Relaxed structures: CdAl2SnSb4

In CdAl2SnSb4, every Al atom was replaced by Ga, In or Tl. Each began in the structure of CdAl2SnSb4, and the atoms and the lattice relaxed within its symmetry.

CdGa2SnSb4 (Cm), held on the lattice of CdAl2SnSb4, relaxed in PBEsol (VASP):
{"group": "Cm", "cell": {"a": 14.846, "b": 4.477, "c": 7.742, "beta": 99.92}, "sites": [["Cd", "2a", 0.2436, 0, 0.761], ["Ga", "2a", 0.0003, 0.5, 0.4996], ["Ga", "2a", 0.0013, 0, 0.9973], ["Sb", "2a", 0.0547, 0, 0.6826], ["Sb", "2a", 0.0579, 0.5, 0.1841], ["Sb", "2a", 0.3178, 0, 0.4522], ["Sb", "2a", 0.3211, 0.5, 0.9304], ["Sn", "2a", 0.2534, 0.5, 0.2429]]}
